Computed properties of Cu7PtIn (Imm2)

Cu7PtIn was modelled from Au8In (C2/m) by replacing 87.5% of the Au by Cu in an ordered pattern, then replacing Au by Pt.

Method
We optimised the atoms and lattice with plane-wave r2SCAN in VASP, keeping the symmetry. For comparison we relaxed it with the machine-learned potential MACE-MPA-0.

Computing times, on virtual CPUs of a shared Intel Xeon server
Method | k-points | One run
r2SCAN (VASP) | 9×9×9 | not given
r2SCAN (GPAW) | 9×9×9 | 5.2 min on 8 CPUs
LAK (VASP) | 9×9×9 | not given
TM (VASP) | 9×9×9 | not given
MACE-MPA-0 | n/a | under 1 s on 1 CPU
One run is the wall time to compute the 9-atom cell from scratch, at fixed geometry with those k-points, plus any analysis of its bands, orbitals and charges, which differs between methods.

The density of states is a broadened average over interpolated bands, and can be 20% or more from the value at the Fermi level itself.

Structure
The crystal is orthorhombic (Imm2). Its primitive cell in POSCAR format:
Cu7PtIn
1.0
4.3717 -3.9561 -0.0146
4.3717 3.9561 -0.0146
-1.5907 0 3.3878
In Cu Pt
1 7 1
Direct
0.997 0.003 0
0.6622 0.3378 0
0.3421 0.3345 0.3383
0.6655 0.6579 0.6617
0.9952 0.3444 0.6698
0.9924 0.6475 0.32
0.6556 0.0048 0.3302
0.3525 0.0076 0.68
0.3375 0.6625 0

Properties
Formation energy (eV/atom): r2SCAN gives −0.073, MACE-MPA-0 gives −0.057
Volume per atom (Å³): r2SCAN gives 13.00, MACE-MPA-0 gives 13.51
Bulk modulus (GPa): MACE-MPA-0 gives 128
Density of states at E_F (states/eV per atom): r2SCAN gives 0.30

It has no band gap in r2SCAN.

Stability
At 0 K, MACE-MPA-0 finds no imaginary vibration in a supercell of 72 atoms.